Relaxed structures: Al2SeSBr2

In Al2SeSBr2, a fraction x of the Se atoms was replaced by Te. Every composition used one cell of 12 atoms with 2 of these sites, and the atoms and the lattice relaxed.

Al2SeSBr2 (P-1), relaxed in rVV10 (our DFT code):
{"group": "P-1", "cell": {"a": 7.416, "b": 7.531, "c": 7.58, "alpha": 104.33, "beta": 104.98, "gamma": 117.6}, "sites": [["Al", "2i", 0.2979, 0.949, 0.3086], ["Al", "2i", 0.3051, 0.9554, 0.8173], ["Br", "2i", 0.0747, 0.309, 0.3459], ["Br", "2i", 0.0846, 0.306, 0.85], ["S", "2i", 0.461, 0.1758, 0.1599], ["Se", "2i", 0.4696, 0.2067, 0.6662]]}

Al2SeSBr2 (P-1), relaxed in r2SCAN+D4 (VASP):
{"group": "P-1", "cell": {"a": 7.406, "b": 7.498, "c": 7.654, "alpha": 103.96, "beta": 117.94, "gamma": 104.85}, "sites": [["Al", "2i", 0.3019, 0.8097, 0.9498], ["Al", "2i", 0.3081, 0.3178, 0.9546], ["Br", "2i", 0.0666, 0.8424, 0.3028], ["Br", "2i", 0.0756, 0.3459, 0.2979], ["S", "2i", 0.4594, 0.6578, 0.1703], ["Se", "2i", 0.4673, 0.164, 0.1981]]}

Al2SeSBr2 (P-1), relaxed in SCAN+rVV10 (VASP):
{"group": "P-1", "cell": {"a": 7.387, "b": 7.489, "c": 7.555, "alpha": 103.83, "beta": 117.72, "gamma": 105.07}, "sites": [["Al", "2i", 0.301, 0.8091, 0.9498], ["Al", "2i", 0.3076, 0.3166, 0.9537], ["Br", "2i", 0.0674, 0.8446, 0.3054], ["Br", "2i", 0.077, 0.3467, 0.2991], ["S", "2i", 0.4582, 0.6564, 0.1719], ["Se", "2i", 0.4676, 0.1637, 0.2006]]}

Al2SeSBr2 (P-1), relaxed in optB88-vdW (CP2K):
{"group": "P-1", "cell": {"a": 7.434, "b": 7.545, "c": 7.608, "alpha": 104.08, "beta": 117.85, "gamma": 104.91}, "sites": [["Al", "2i", 0.2988, 0.8086, 0.9484], ["Al", "2i", 0.3065, 0.3173, 0.9545], ["Br", "2i", 0.0716, 0.8446, 0.3067], ["Br", "2i", 0.0821, 0.3486, 0.3032], ["S", "2i", 0.4606, 0.6587, 0.1723], ["Se", "2i", 0.4695, 0.1651, 0.2024]]}

Al4TeSeS2Br4 (P1), relaxed in rVV10 (our DFT code):
12
Lattice="-4.3402 1.8619 -5.94 -7.3035 -1.9678 0.2796 0.0509 7.6855 0.0396" pbc="T T T"
Al -9.177 3.743 -5.505
Al -9.214 7.633 -5.388
S -6.931 3.758 -4.82
Te -6.732 7.564 -4.355
Br -3.637 1.95 -4.144
Br -3.409 5.722 -4.095
Br -8.035 1.835 -1.525
Br -8.122 5.673 -1.538
Se -4.756 3.863 -1.043
S -4.703 -0.039 -0.878
Al -2.444 0.009 -0.202
Al -2.396 3.765 -0.231

Al4TeSeS2Br4 (P1), relaxed in r2SCAN+D3(BJ) (our DFT code):
12
Lattice="-4.3649 1.8444 -6.0377 -7.3019 -1.9467 0.2534 0.051 7.6028 0.0372" pbc="T T T"
Al -9.173 3.707 -5.615
Al -9.212 7.553 -5.516
S -6.958 3.718 -4.931
Te -6.77 7.49 -4.48
Br -3.626 1.925 -4.283
Br -3.394 5.665 -4.214
Br -8.171 5.619 -1.558
Br -8.083 1.809 -1.53
Se -4.736 3.818 -1.034
S -4.691 -0.035 -0.883
Al -2.464 0.01 -0.209
Al -2.416 3.725 -0.229

Al4TeSeS2Br4 (P1), relaxed in r2SCAN+D4 (VASP):
12
Lattice="-4.3908 1.8405 -6.0792 -7.3226 -1.9491 0.2369 0.0541 7.6014 0.0398" pbc="T T T"
Al -9.203 3.701 -5.661
Al -9.242 7.548 -5.561
S -6.991 3.711 -4.981
Te -6.8 7.484 -4.524
Br -3.646 1.921 -4.326
Br -3.407 5.661 -4.249
Br -8.115 1.804 -1.552
Br -8.207 5.614 -1.583
Se -4.743 3.816 -1.038
S -4.702 -0.035 -0.887
Al -2.477 0.009 -0.218
Al -2.424 3.722 -0.235

Al4TeSeS2Br4 (P1), relaxed in SCAN+rVV10 (VASP):
12
Lattice="-4.3417 1.8245 -5.9935 -7.2944 -1.9544 0.2661 0.0621 7.5906 0.0489" pbc="T T T"
Al -9.136 3.685 -5.555
Al -9.181 7.522 -5.454
S -6.925 3.693 -4.881
Te -6.735 7.449 -4.422
Br -3.608 1.909 -4.243
Br -3.359 5.65 -4.164
Br -8.064 1.775 -1.509
Br -8.15 5.578 -1.52
Se -4.728 3.812 -1.023
S -4.689 -0.029 -0.869
Al -2.464 0.006 -0.202
Al -2.407 3.714 -0.227

Al4TeSeS2Br4 (P1), relaxed in optB88-vdW (CP2K):
12
Lattice="-4.3699 1.8445 -6.0125 -7.3371 -1.9679 0.2666 0.0599 7.6525 0.0449" pbc="T T T"
Al -9.21 3.716 -5.58
Al -9.252 7.587 -5.464
S -6.98 3.726 -4.902
Te -6.784 7.516 -4.441
Br -3.651 1.938 -4.223
Br -3.401 5.696 -4.161
Br -8.081 1.809 -1.528
Br -8.175 5.634 -1.546
Se -4.756 3.843 -1.041
S -4.713 -0.039 -0.877
Al -2.47 0.006 -0.209
Al -2.41 3.742 -0.235

Al2TeSBr2 (P-1), relaxed in rVV10 (our DFT code):
{"group": "P-1", "cell": {"a": 7.581, "b": 7.703, "c": 7.799, "alpha": 105.93, "beta": 103.04, "gamma": 117.07}, "sites": [["Al", "2i", 0.0409, 0.6868, 0.6788], ["Al", "2i", 0.0579, 0.7066, 0.2012], ["Br", "2i", 0.2944, 0.0763, 0.354], ["Br", "2i", 0.3053, 0.0488, 0.8414], ["S", "2i", 0.165, 0.4546, 0.6519], ["Te", "2i", 0.2385, 0.4736, 0.1645]]}

Al2TeSBr2 (P-1), relaxed in r2SCAN+D3(BJ) (our DFT code):
{"group": "P-1", "cell": {"a": 7.689, "b": 7.692, "c": 7.714, "alpha": 105.75, "beta": 102.77, "gamma": 117.22}, "sites": [["Al", "2i", 0.0414, 0.684, 0.6782], ["Al", "2i", 0.0551, 0.7021, 0.1995], ["Br", "2i", 0.2845, 0.0661, 0.3487], ["Br", "2i", 0.2992, 0.0401, 0.8373], ["S", "2i", 0.1612, 0.4538, 0.6504], ["Te", "2i", 0.231, 0.4729, 0.1637]]}

Al2TeSBr2 (P-1), relaxed in r2SCAN+D4 (VASP):
{"group": "P-1", "cell": {"a": 7.713, "b": 7.714, "c": 7.733, "alpha": 102.61, "beta": 117.33, "gamma": 105.76}, "sites": [["Al", "2i", 0.2983, 0.8002, 0.9448], ["Al", "2i", 0.3166, 0.3219, 0.9581], ["Br", "2i", 0.0384, 0.8367, 0.2985], ["Br", "2i", 0.0647, 0.3481, 0.2829], ["S", "2i", 0.4533, 0.6496, 0.1596], ["Te", "2i", 0.4726, 0.163, 0.2295]]}

Al2TeSBr2 (P-1), relaxed in SCAN+rVV10 (VASP):
{"group": "P-1", "cell": {"a": 7.664, "b": 7.685, "c": 7.708, "alpha": 103.06, "beta": 105.55, "gamma": 117.34}, "sites": [["Al", "2i", 0.2953, 0.9427, 0.3001], ["Al", "2i", 0.3157, 0.958, 0.8222], ["Br", "2i", 0.0425, 0.2996, 0.3384], ["Br", "2i", 0.0702, 0.2882, 0.8506], ["S", "2i", 0.453, 0.1601, 0.1516], ["Te", "2i", 0.473, 0.2315, 0.6646]]}

Al2TeSBr2 (P-1), relaxed in optB88-vdW (CP2K):
{"group": "P-1", "cell": {"a": 7.661, "b": 7.742, "c": 7.765, "alpha": 105.96, "beta": 102.62, "gamma": 117.13}, "sites": [["Al", "2i", 0.041, 0.6849, 0.6787], ["Al", "2i", 0.0573, 0.7056, 0.2014], ["Br", "2i", 0.2889, 0.0719, 0.3525], ["Br", "2i", 0.3021, 0.0427, 0.8399], ["S", "2i", 0.1615, 0.4542, 0.6501], ["Te", "2i", 0.2335, 0.4739, 0.1628]]}
